LaCuSn (F-43m)

LaCuSn was built from LaAuSn (F-43m) by replacing Au by Cu.

How was it computed?
VASP relaxed the cell in r2SCAN, with PBE PAW potentials (Cu, Sn_d, La), a 500 eV cutoff, Gaussian smearing of 0.1 eV. A copy was also relaxed with PBEsol (VASP).

Computing times, on virtual CPUs of a shared Intel Xeon server
Method | k-points | One run
r2SCAN (VASP) | 11×11×11 | not given
PBEsol (VASP) | 11×11×11 | not given
OFR2 (VASP) | 11×11×11 | not given
MS2 (GPAW) | 11×11×11 | 78 s on 4 CPUs
HSE06 (VASP) | 10×10×10 | not given
RPA@r2SCAN (VASP) | n/a | not given
One run is the wall time to compute the 3-atom cell from scratch, at fixed geometry with those k-points, plus any analysis of its bands, orbitals and charges, which differs between methods. HSE06 (VASP) takes its exact exchange from every second k-point along each axis. The RPA's time for a cell covers about twenty starts of its program, on the primitive cell and several k-meshes, which count as one run.

The thermal expansion is from quasi-harmonic theory to first order, for the perfect crystal. Against 74 measured crystals, r2SCAN's mean coefficient was typically 10% off, and one time in ten 30% or more. PBEsol's was no worse, at 9% and 21%. The phonons were computed in supercells, with k-meshes of their own and a smearing of 0.3 eV. The learned potential's expansion is only a rough guide: typically 10% off PBEsol's, and at times a third or more. A metal's electrons add a small part, which the learned potential leaves out. The heat capacity is that of harmonic phonons and any free electrons at the static lattice, with the work of expansion. Against 65 measured crystals, the heat capacity in r2SCAN or PBEsol was typically 1.5% off, and one time in ten 5% or more.

What does the calculation predict?
Property | Method and value
Formation energy (eV/atom) | r2SCAN gives −0.669, PBEsol gives −0.610
Volume per atom (Å³) | r2SCAN gives 25.40, PBEsol gives 24.45
Mean linear thermal expansion coefficient at 300 K (10⁻⁶/K) | r2SCAN gives 12.6, PBEsol gives 12.3
Heat capacity at constant pressure at 300 K (J/(K·mol of atoms)) | r2SCAN gives 24.8, PBEsol gives 24.8

It has no band gap in r2SCAN. It has none in HSE06 either.

What has been measured?
A sample of this composition has been made, with a cell that fits P63/mmc (Sebastian et al., 2006).

What is known of its stability?
At 0 K, r2SCAN finds no imaginary vibration at the zone centre. The RPA's numerical error is about 5 meV per atom in a crystal with a clear gap and 15 in one without, or at times three times that, so it doesn't resolve smaller differences. In RPA@r2SCAN (VASP), at the r2SCAN geometry, this crystal's formation energy from the elements is −0.655 eV/atom.

Where are the atoms?
data_LaCuSn
_symmetry_space_group_name_H-M 'F-43m'
_symmetry_Int_Tables_number 216
_cell_length_a 6.729
_cell_length_b 6.729
_cell_length_c 6.729
_cell_angle_alpha 90
_cell_angle_beta 90
_cell_angle_gamma 90
loop_
_atom_site_label
_atom_site_fract_x
_atom_site_fract_y
_atom_site_fract_z
Sn1 0 0 0.5
La1 0 0 0
Cu1 0.25 0.25 0.25